Orthorhombic Pb5Ga3 from first principles

This crystal was derived from In5Ga3 (P2/m; itself made from In by substitution) by replacing In by Pb.

Structure relaxed by PBEsol in the program VASP.

Computing times, on virtual CPUs of a shared server
Method | k-points | One run
PBEsol (VASP) | 12×10×3 | 3.3 min on 2 CPUs
revTPSS (VASP) | 12×10×3 | 12 min on 8 CPUs
One run is the wall time to compute the 8-atom cell from scratch, at fixed geometry with those k-points, plus any analysis of its bands, orbitals and charges, which differs between methods.

A machine-learned potential finds that this structure, once disturbed, distorts and gains at least 6 meV per atom. The density of states is a broadened average over interpolated bands, and can be 20% or more from the value at the Fermi level itself.

Orthorhombic, Pmmm (No. 47), with a = 3.401 Å, b = 4.289 Å, c = 14.210 Å
Ga 2q (0, 0, 0.2633), 1c (0, 0, 1/2)
Pb 2t (1/2, 1/2, 0.1429), 1a (0, 0, 0), 2t (1/2, 1/2, 0.3809)

In PBEsol it is unstable against its elements.

Method | Formation energy (eV/atom) | Volume per atom (Å³) | Density of states at E_F (states/eV per atom)
PBEsol | 0.068 | 25.91 | 0.48

It has no band gap in PBEsol, and the states at the Fermi level are mainly Pb p and Ga p. Local-orbital PBE in the program SIESTA disagrees on the volume per atom, giving 28.29 Å³. The machine-learned potential SevenNet-l3i5 has no result, as it relaxes the crystal to another structure.